Computed properties of ZrMoNbN3 (P3m1)

ZrMoNbN3 was built from ZrTiNbN3 (P3m1; itself made from TiN by substitution) by replacing Ti by Mo.

How was it computed?
We optimised the atoms and lattice with plane-wave r2SCAN in our DFT code, keeping the symmetry. For comparison we relaxed it with the hybrid HSE06 (our DFT code) and PBEsol (our DFT code).

Computing times, on virtual CPUs of a shared AMD EPYC server
Method | k-points | One run
r2SCAN (our DFT code) | 14×14×5 | 52 s on 1 CPU
PBEsol (our DFT code) | 14×14×5 | 35 s on 1 CPU
revTPSS (VASP) | 14×14×5 | not given
HSE06 (our DFT code) | 11×11×4 | 95 s on 2 CPUs
HSE12s (our DFT code) | 11×11×4 | 1.8 min on 2 CPUs
RPA@r2SCAN (VASP) | n/a | not given
One run is the wall time to compute the 6-atom cell from scratch, at fixed geometry with those k-points, plus any analysis of its bands, orbitals and charges, which differs between methods. The RPA's time for a cell covers about twenty starts of its program, on the primitive cell and several k-meshes, which count as one run.

A machine-learned potential finds that this structure, once disturbed, distorts and gains at least 54 meV per atom. HSE06 tends to make a metal's bands too wide and its moments too large, so a GGA is often nearer to measurement. The density of states is a broadened average over interpolated bands, and can be 20% or more from the value at the Fermi level itself.

Where are the atoms?
The crystal is trigonal (P3m1). Its primitive cell in extended XYZ format, in Å:
6
Lattice="3.142 0 0 -1.571 2.7211 0 0 0 7.6649" pbc="T T T"
N 0 1.814 6.354
N 0 0 3.829
N 1.571 0.907 1.342
Mo 0 1.814 2.53
Zr 0 0 0.015
Nb 1.571 0.907 5.091

What does the calculation predict?
Property | r2SCAN | HSE06 | PBEsol
Formation energy (eV/atom) | −1.057 | −0.944 | −1.110
Volume per atom (Å³) | 10.92 | 10.69 | 10.67
Bulk modulus (GPa) | n/a | 322 | 316
Density of states at E_F (states/eV per atom) | 0.50 | 0.43 | 0.50
Shear modulus (GPa) | n/a | 114 | 119
Debye temperature from elasticity (K) | n/a | 561 | 571

It has no band gap in r2SCAN, and the states at the Fermi level are mainly Mo d and Nb d. It has none in HSE06 or HSE12s either. The machine-learned potential MACE-MPA-0 disagrees on the shear modulus, giving 66 GPa.

What is known of its stability?
At 0 K, r2SCAN finds no imaginary vibration at the zone centre, though the machine-learned potential MACE-MPA-0 finds it unstable, with imaginary vibration in a supercell of 24 atoms (down to 113i cm⁻¹). The RPA's numerical error is about 5 meV per atom in a crystal with a clear gap and 15 in one without, or at times three times that, so it doesn't resolve smaller differences. In RPA@r2SCAN (VASP), at the r2SCAN geometry, this crystal's formation energy from the elements is −0.988 eV/atom.